Relaxed structures: V3RuCo2Si3

Biaxial strain was applied to V3RuCo2Si3 in the (001) plane. Positive strain is tensile. Indices refer to the conventional cell of the ordered crystal (Imm2). The atoms and the rest of the lattice relaxed, so that the only stress is the imposed one.

V3RuCo2Si3 (Imm2), -2.4% biaxial strain in the (001) plane, relaxed in PBEsol (VASP):
{"group": "Imm2", "cell": {"a": 3.772, "b": 11.631, "c": 5.558}, "sites": [["Co", "4d", 0, 0.3347, 0.009], ["Ru", "2a", 0, 0, 0.983], ["Si", "2b", 0, 0.5, 0.77], ["Si", "4d", 0, 0.1657, 0.2527], ["V", "2b", 0, 0.5, 0.2428], ["V", "4d", 0, 0.1796, 0.7404]]}

V3RuCo2Si3 (Imm2), -1.2% biaxial strain in the (001) plane, relaxed in PBEsol (VASP):
{"group": "Imm2", "cell": {"a": 3.818, "b": 11.774, "c": 5.483}, "sites": [["Co", "4d", 0, 0.3352, 0.9907], ["Ru", "2a", 0, 0, 0.0174], ["Si", "2b", 0, 0.5, 0.2307], ["Si", "4d", 0, 0.1663, 0.7486], ["V", "2b", 0, 0.5, 0.7556], ["V", "4d", 0, 0.1794, 0.259]]}

V3RuCo2Si3 (Imm2), +1.2% biaxial strain in the (001) plane, relaxed in PBEsol (VASP):
{"group": "Imm2", "cell": {"a": 3.911, "b": 12.06, "c": 5.351}, "sites": [["Co", "4d", 0, 0.3358, 0.0094], ["Ru", "2a", 0, 0, 0.9824], ["Si", "2b", 0, 0.5, 0.7684], ["Si", "4d", 0, 0.1676, 0.2492], ["V", "2b", 0, 0.5, 0.2482], ["V", "4d", 0, 0.1788, 0.7419]]}

V3RuCo2Si3 (Imm2), +2.4% biaxial strain in the (001) plane, relaxed in PBEsol (VASP):
{"group": "Imm2", "cell": {"a": 3.957, "b": 12.203, "c": 5.295}, "sites": [["Co", "4d", 0, 0.3361, 0.9907], ["Ru", "2a", 0, 0, 0.0175], ["Si", "2b", 0, 0.5, 0.2319], ["Si", "4d", 0, 0.1683, 0.7518], ["V", "2b", 0, 0.5, 0.7499], ["V", "4d", 0, 0.1785, 0.2578]]}

V3RuCo2Si3 (Imm2), +2.4% biaxial strain in the (001) plane, other dimensions held, relaxed in PBEsol (VASP):
{"group": "Imm2", "cell": {"a": 3.957, "b": 12.203, "c": 5.414}, "sites": [["Co", "4d", 0, 0.3358, 0.0096], ["Ru", "2a", 0, 0, 0.9822], ["Si", "2b", 0, 0.5, 0.7692], ["Si", "4d", 0, 0.1682, 0.2486], ["V", "2b", 0, 0.5, 0.2494], ["V", "4d", 0, 0.1782, 0.7414]]}
